Crystal record: Hg6SeSTe4 (Cm)

This crystal was derived from Zn3SeTe2 (Cc) by replacing Zn by Hg, then rearranging the Se and Te atoms into a pattern of space group Imm2, then replacing 50% of the Se by S in an ordered pattern.

How was it computed?
We optimised the atoms and lattice with plane-wave r2SCAN in VASP, keeping the symmetry. For comparison we relaxed it with the hybrid HSE06 (VASP) and PBEsol (Quantum ESPRESSO).

Computing times, on virtual CPUs of a shared Intel Xeon server
Method | k-points | One run
r2SCAN (VASP) | 4×4×4 | not given
r2SCAN (GPAW) | 4×4×4 | 33 min on 8 CPUs
PBEsol (Quantum ESPRESSO) | 4×4×4 | not given
SCAN (VASP) | 4×4×4 | not given
mBEEF (VASP) | 4×4×4 | not given
CAM-B3LYP (VASP) | 2×2×2 | not given
HSE06 (VASP) | 2×2×2 | not given
One run is the wall time to compute the 12-atom cell from scratch, at fixed geometry with those k-points, plus any analysis of its bands, orbitals and charges, which differs between methods. Semilocal runs correct the energies, forces and stresses of HSE06 (VASP) for a coarse k-mesh, and a single run's time leaves them out.

The formation energy's elemental references include the S8 molecule.

What does the calculation predict?
Formation energy (eV/atom): r2SCAN gives −0.191, HSE06 gives −0.255, PBEsol gives −0.134
Volume per atom (Å³): r2SCAN gives 32.85, HSE06 gives 32.73, PBEsol gives 32.04

It has no band gap in r2SCAN. It has none in HSE06 either. In GPAW, r2SCAN gives a formation energy of −0.231 eV/atom.

What is known of its stability?
At 0 K, the machine-learned potential PET-MAD-S 1.6 finds no imaginary vibration at the zone centre.

Where are the atoms?
The crystal is monoclinic (Cm). Its primitive cell in extended XYZ format, in Å:
12
Lattice="-2.5861 0.0004 7.3901 7.8276 0.0004 0.0174 -3.9141 6.81 -0.0092" pbc="T T T"
Hg 2.593 0.867 3.75
Hg -0.029 0.926 0.044
Hg 2.794 5.592 3.708
Hg -2.499 5.592 7.239
Hg 3.884 3.448 0.052
Hg -1.321 3.508 3.742
S -2.573 5.592 4.621
Se 2.593 5.592 0.967
Te 2.651 1.028 0.926
Te 5.281 1.06 4.628
Te 1.367 3.314 4.619
Te -1.263 3.345 0.917